Computed properties of Ga4PAsSb2 (P1)

This crystal was built from Ga4PAsSb2 (Cm; itself made from In2AsSb by substitution) by rearranging the P and Sb atoms into a pattern of space group P1.

PBE: plane-wave DFT (VASP), gave the structure
SevenNet-l3i5: machine-learned potential, relaxed for itself
r2SCAN: meta-GGA DFT (GPAW), at the PBE geometry

Computing times, on virtual CPUs of a shared server
Method | k-points | One run
PBE (VASP) | 4×4×4 | not given
r2SCAN (GPAW) | 4×4×4 | 45 min on 8 CPUs
SevenNet-l3i5 | n/a | under 1 s on 1 CPU
One run is the wall time to compute the 16-atom cell from scratch, at fixed geometry with those k-points, plus any analysis of its bands, orbitals and charges, which differs between methods.

The formation energy's elemental references include orthorhombic P.

Method | Band gap (eV) | Formation energy (eV/atom) | Volume per atom (Å³) | Bulk modulus (GPa)
PBE | 0.00 | −0.228 | 25.94 | n/a
SevenNet-l3i5 | n/a | −0.229 | 25.64 | 52
r2SCAN | 0.11 | n/a | n/a | n/a

It has no band gap in PBE.

At 0 K, SevenNet-l3i5 finds no imaginary vibration at the zone centre. In PBE another ordering, of space group P1, lies 7 meV/atom lower.

The crystal is triclinic (P1). Its primitive cell in POSCAR format:
Ga4PAsSb2
1.0
-6.9377 2.0986 0.0035
-0.0049 8.3782 0.0009
1.2709 -4.1906 -7.1436
P Sb Ga As
2 4 8 2
Direct
0.3832 0.9339 0.0659
0.8735 0.6941 0.317
0.3719 0.4427 0.0667
0.8787 0.1849 0.3125
0.8735 0.1834 0.8105
0.8747 0.6908 0.8132
0.0303 0.9948 0.0071
0.9853 0.5145 0.0212
0.5156 0.7621 0.2559
0.4899 0.236 0.2476
0.0114 0.9787 0.4909
0.0022 0.5099 0.4894
0.4784 0.2445 0.7325
0.4868 0.7586 0.7555
0.3749 0.9307 0.556
0.3696 0.4402 0.5581